Relaxed structures: TaPbSe2

The amount of As in TaPbSe2 was varied, by putting it in place of one Pb atom in cells of 36 and 16 atoms. In each cell the atoms and the lattice relaxed.

As substituting for Pb in TaPbSe2 (P-6m2), 11.1% As, relaxed in PBE (GPAW):
{"group": "R3m", "cell": {"a": 10.41, "c": 28.356}, "sites": [["As", "3a", 0, 0, 0.1227], ["Pb", "3a", 0, 0, 0.4436], ["Pb", "3a", 0, 0, 0.777], ["Pb", "18c", 0.0002, 0.323, 0.1114], ["Se", "3a", 0, 0, 0.0045], ["Se", "3a", 0, 0, 0.2175], ["Se", "3a", 0, 0, 0.3353], ["Se", "3a", 0, 0, 0.5522], ["Se", "3a", 0, 0, 0.6691], ["Se", "3a", 0, 0, 0.8851], ["Se", "18c", 0, 0.3344, 0.2188], ["Se", "18c", 0.0008, 0.3334, 0.0026], ["Ta", "9b", 0.2196, 0.1098, 0.9444], ["Ta", "9b", 0.2218, 0.4436, 0.2774], ["Ta", "9b", 0.222, 0.444, 0.9434]]}

As substituting for Pb in TaPbSe2 (P-6m2), 25% As, relaxed in PBE (GPAW):
16
Lattice="0 6.0168 3.475 0 -6.0189 3.4786 9.4005 0 0" pbc="T T T"
Ta 4.688 0.072 0.098
As 9.389 1.322 1.588
Ta 4.688 -2.998 1.738
Se 2.921 1.037 1.728
Se 6.456 1.037 1.728
Ta 4.688 2.919 1.74
Ta 4.688 0.076 3.376
Pb 9.389 3.738 3.446
Se 3.061 -1.986 3.493
Se 6.316 -1.986 3.493
Se 3.055 4.029 3.465
Se 6.322 4.029 3.465
Pb 9.389 -2.111 3.584
Se 3.055 1 5.218
Se 6.322 1 5.218
Pb 9.389 0.9 5.501
